Relaxed structures: Hg6ZnCd5Se4Te8

Shear strain was applied to Hg6ZnCd5Se4Te8 between [100] and [010]. The strain is the decrease of the right angle between them, in hundredths of a radian. Indices refer to the conventional cell of the ordered crystal (Fmm2). Only the atoms relaxed in the strained cells.

Hg6ZnCd5Se4Te8 (Fmm2), relaxed in SOGGA11 (VASP):
{"group": "Fmm2", "cell": {"a": 9.294, "b": 9.321, "c": 39.504}, "sites": [["Cd", "4a", 0, 0, 0.0011], ["Cd", "4a", 0, 0, 0.1732], ["Cd", "4a", 0, 0, 0.5015], ["Cd", "8b", 0.25, 0.25, 0.2473], ["Hg", "4a", 0, 0, 0.325], ["Hg", "4a", 0, 0, 0.8247], ["Hg", "8b", 0.25, 0.25, 0.0897], ["Hg", "8b", 0.25, 0.25, 0.4129], ["Se", "8c", 0, 0.2487, 0.2855], ["Se", "8d", 0.2375, 0, 0.709], ["Te", "8c", 0, 0.2366, 0.6339], ["Te", "8c", 0, 0.2496, 0.4572], ["Te", "8d", 0.249, 0, 0.0454], ["Te", "8d", 0.2496, 0, 0.8689], ["Zn", "4a", 0, 0, 0.675]]}

Hg6ZnCd5Se4Te8 (Fmm2), +1.2% shear strain between [100] and [010], relaxed in r2SCAN (VASP):
{"group": "C2", "cell": {"a": 9.066, "b": 38.014, "c": 6.378, "beta": 134.6}, "sites": [["Cd", "2a", 0, 0.4977, 0], ["Cd", "2a", 0, 0.8254, 0], ["Cd", "2a", 0, 0.9994, 0], ["Cd", "2b", 0, 0.2528, 0.5], ["Cd", "2b", 0, 0.7528, 0.5], ["Hg", "2a", 0, 0.1781, 0], ["Hg", "2a", 0, 0.6742, 0], ["Hg", "2b", 0, 0.0876, 0.5], ["Hg", "2b", 0, 0.4097, 0.5], ["Hg", "2b", 0, 0.5876, 0.5], ["Hg", "2b", 0, 0.9096, 0.5], ["Se", "4c", 0.2369, 0.2905, 0.0001], ["Se", "4c", 0.2459, 0.7153, 0.4918], ["Te", "4c", 0.2378, 0.3652, 0.4756], ["Te", "4c", 0.2462, 0.132, 0.0002], ["Te", "4c", 0.2475, 0.9543, 0.9999], ["Te", "4c", 0.2481, 0.5429, 0.4961], ["Zn", "2a", 0, 0.3245, 0]]}

Hg6ZnCd5Se4Te8 (Fmm2), +1.2% shear strain between [100] and [010], relaxed in PBEsol (VASP):
{"group": "C2", "cell": {"a": 8.981, "b": 37.73, "c": 6.322, "beta": 134.56}, "sites": [["Cd", "2a", 0, 0.4978, 0], ["Cd", "2a", 0, 0.8256, 0], ["Cd", "2a", 0, 0.9995, 0], ["Cd", "2b", 0, 0.2528, 0.5], ["Cd", "2b", 0, 0.7528, 0.5], ["Hg", "2a", 0, 0.1774, 0], ["Hg", "2a", 0, 0.6748, 0], ["Hg", "2b", 0, 0.0875, 0.5], ["Hg", "2b", 0, 0.4099, 0.5], ["Hg", "2b", 0, 0.5875, 0.5], ["Hg", "2b", 0, 0.9099, 0.5], ["Se", "4c", 0.2376, 0.2906, 0], ["Se", "4c", 0.2469, 0.715, 0.4938], ["Te", "4c", 0.2379, 0.3655, 0.4759], ["Te", "4c", 0.2473, 0.1317, 0], ["Te", "4c", 0.2475, 0.9544, 0.9999], ["Te", "4c", 0.2482, 0.5428, 0.4963], ["Zn", "2a", 0, 0.3246, 0]]}

Hg6ZnCd5Se4Te8 (Fmm2), +1.2% shear strain between [100] and [010], relaxed in SOGGA11 (VASP):
{"group": "C2", "cell": {"a": 9.294, "b": 39.51, "c": 6.542, "beta": 134.57}, "sites": [["Cd", "2a", 0, 0.4985, 0], ["Cd", "2a", 0, 0.8267, 0], ["Cd", "2a", 0, 0.9989, 0], ["Cd", "2b", 0, 0.2527, 0.5], ["Cd", "2b", 0, 0.7527, 0.5], ["Hg", "2a", 0, 0.1754, 0], ["Hg", "2a", 0, 0.675, 0], ["Hg", "2b", 0, 0.0871, 0.5], ["Hg", "2b", 0, 0.4103, 0.5], ["Hg", "2b", 0, 0.5871, 0.5], ["Hg", "2b", 0, 0.9103, 0.5], ["Se", "4c", 0.2374, 0.291, 0], ["Se", "4c", 0.2487, 0.7145, 0.4975], ["Te", "4c", 0.2367, 0.3661, 0.4734], ["Te", "4c", 0.249, 0.9546, 0.9999], ["Te", "4c", 0.2496, 0.1311, 0], ["Te", "4c", 0.2496, 0.5428, 0.4993], ["Zn", "2a", 0, 0.325, 0]]}

Hg6ZnCd5Se4Te8 (Fmm2), +2.4% shear strain between [100] and [010], relaxed in r2SCAN (VASP):
{"group": "C2", "cell": {"a": 9.067, "b": 38.014, "c": 6.34, "beta": 134.26}, "sites": [["Cd", "2a", 0, 0.4977, 0], ["Cd", "2a", 0, 0.8253, 0], ["Cd", "2a", 0, 0.9994, 0], ["Cd", "2b", 0, 0.2528, 0.5], ["Cd", "2b", 0, 0.7529, 0.5], ["Hg", "2a", 0, 0.1781, 0], ["Hg", "2a", 0, 0.6742, 0], ["Hg", "2b", 0, 0.0876, 0.5], ["Hg", "2b", 0, 0.4097, 0.5], ["Hg", "2b", 0, 0.5875, 0.5], ["Hg", "2b", 0, 0.9096, 0.5], ["Se", "4c", 0.2368, 0.2906, 0.0001], ["Se", "4c", 0.2459, 0.7153, 0.4917], ["Te", "4c", 0.2379, 0.3652, 0.4759], ["Te", "4c", 0.2463, 0.132, 0.0004], ["Te", "4c", 0.2475, 0.9543, 0.9999], ["Te", "4c", 0.2482, 0.5429, 0.4961], ["Zn", "2a", 0, 0.3246, 0]]}

Hg6ZnCd5Se4Te8 (Fmm2), +2.4% shear strain between [100] and [010], relaxed in PBEsol (VASP):
{"group": "C2", "cell": {"a": 8.982, "b": 37.73, "c": 6.284, "beta": 134.22}, "sites": [["Cd", "2a", 0, 0.4978, 0], ["Cd", "2a", 0, 0.8256, 0], ["Cd", "2a", 0, 0.9995, 0], ["Cd", "2b", 0, 0.2528, 0.5], ["Cd", "2b", 0, 0.7528, 0.5], ["Hg", "2a", 0, 0.1774, 0], ["Hg", "2a", 0, 0.6748, 0], ["Hg", "2b", 0, 0.0875, 0.5], ["Hg", "2b", 0, 0.41, 0.5], ["Hg", "2b", 0, 0.5875, 0.5], ["Hg", "2b", 0, 0.9098, 0.5], ["Se", "4c", 0.2376, 0.2906, 0.0001], ["Se", "4c", 0.2469, 0.715, 0.4938], ["Te", "4c", 0.2379, 0.3655, 0.4759], ["Te", "4c", 0.2473, 0.1317, 0.0001], ["Te", "4c", 0.2475, 0.9544, 0.9999], ["Te", "4c", 0.2482, 0.5428, 0.4963], ["Zn", "2a", 0, 0.3246, 0]]}

Hg6ZnCd5Se4Te8 (Fmm2), +2.4% shear strain between [100] and [010], relaxed in SOGGA11 (VASP):
{"group": "C2", "cell": {"a": 9.294, "b": 39.51, "c": 6.502, "beta": 134.23}, "sites": [["Cd", "2a", 0, 0.4985, 0], ["Cd", "2a", 0, 0.8267, 0], ["Cd", "2a", 0, 0.9989, 0], ["Cd", "2b", 0, 0.2527, 0.5], ["Cd", "2b", 0, 0.7527, 0.5], ["Hg", "2a", 0, 0.1754, 0], ["Hg", "2a", 0, 0.675, 0], ["Hg", "2b", 0, 0.0871, 0.5], ["Hg", "2b", 0, 0.4104, 0.5], ["Hg", "2b", 0, 0.5871, 0.5], ["Hg", "2b", 0, 0.9103, 0.5], ["Se", "4c", 0.2374, 0.291, 0], ["Se", "4c", 0.2487, 0.7145, 0.4974], ["Te", "4c", 0.2366, 0.3661, 0.4734], ["Te", "4c", 0.249, 0.9546, 0.9999], ["Te", "4c", 0.2496, 0.1311, 0], ["Te", "4c", 0.2497, 0.5428, 0.4993], ["Zn", "2a", 0, 0.325, 0]]}

Hg6ZnCd5Se4Te8 (Fmm2), +3.6% shear strain between [100] and [010], relaxed in r2SCAN (VASP):
{"group": "C2", "cell": {"a": 9.068, "b": 38.014, "c": 6.301, "beta": 133.91}, "sites": [["Cd", "2a", 0, 0.4977, 0], ["Cd", "2a", 0, 0.8253, 0], ["Cd", "2a", 0, 0.9994, 0], ["Cd", "2b", 0, 0.2528, 0.5], ["Cd", "2b", 0, 0.7529, 0.5], ["Hg", "2a", 0, 0.1781, 0], ["Hg", "2a", 0, 0.6742, 0], ["Hg", "2b", 0, 0.0877, 0.5], ["Hg", "2b", 0, 0.4098, 0.5], ["Hg", "2b", 0, 0.5875, 0.5], ["Hg", "2b", 0, 0.9096, 0.5], ["Se", "4c", 0.2368, 0.2906, 0.0002], ["Se", "4c", 0.2459, 0.7153, 0.4917], ["Te", "4c", 0.2379, 0.3652, 0.4759], ["Te", "4c", 0.2465, 0.132, 0.0006], ["Te", "4c", 0.2474, 0.9543, 0.9998], ["Te", "4c", 0.2483, 0.5429, 0.4961], ["Zn", "2a", 0, 0.3246, 0]]}

Hg6ZnCd5Se4Te8 (Fmm2), +3.6% shear strain between [100] and [010], relaxed in PBEsol (VASP):
{"group": "C2", "cell": {"a": 8.982, "b": 37.73, "c": 6.246, "beta": 133.88}, "sites": [["Cd", "2a", 0, 0.4978, 0], ["Cd", "2a", 0, 0.8257, 0], ["Cd", "2a", 0, 0.9995, 0], ["Cd", "2b", 0, 0.2528, 0.5], ["Cd", "2b", 0, 0.7529, 0.5], ["Hg", "2a", 0, 0.1774, 0], ["Hg", "2a", 0, 0.6748, 0], ["Hg", "2b", 0, 0.0875, 0.5], ["Hg", "2b", 0, 0.41, 0.5], ["Hg", "2b", 0, 0.5875, 0.5], ["Hg", "2b", 0, 0.9098, 0.5], ["Se", "4c", 0.2377, 0.2906, 0.0001], ["Se", "4c", 0.2469, 0.715, 0.4939], ["Te", "4c", 0.2378, 0.3655, 0.4757], ["Te", "4c", 0.2473, 0.9544, 0.9999], ["Te", "4c", 0.2474, 0.1317, 0.0002], ["Te", "4c", 0.2481, 0.5428, 0.496], ["Zn", "2a", 0, 0.3246, 0]]}

Hg6ZnCd5Se4Te8 (Fmm2), +3.6% shear strain between [100] and [010], relaxed in SOGGA11 (VASP):
{"group": "C2", "cell": {"a": 9.295, "b": 39.51, "c": 6.463, "beta": 133.88}, "sites": [["Cd", "2a", 0, 0.4985, 0], ["Cd", "2a", 0, 0.8267, 0], ["Cd", "2a", 0, 0.9989, 0], ["Cd", "2b", 0, 0.2527, 0.5], ["Cd", "2b", 0, 0.7527, 0.5], ["Hg", "2a", 0, 0.1754, 0], ["Hg", "2a", 0, 0.6749, 0], ["Hg", "2b", 0, 0.0871, 0.5], ["Hg", "2b", 0, 0.4104, 0.5], ["Hg", "2b", 0, 0.5871, 0.5], ["Hg", "2b", 0, 0.9102, 0.5], ["Se", "4c", 0.2375, 0.291, 0.0001], ["Se", "4c", 0.2487, 0.7145, 0.4974], ["Te", "4c", 0.2366, 0.3661, 0.4734], ["Te", "4c", 0.249, 0.9546, 0.9998], ["Te", "4c", 0.2496, 0.1311, 0.0001], ["Te", "4c", 0.2497, 0.5428, 0.4993], ["Zn", "2a", 0, 0.325, 0]]}
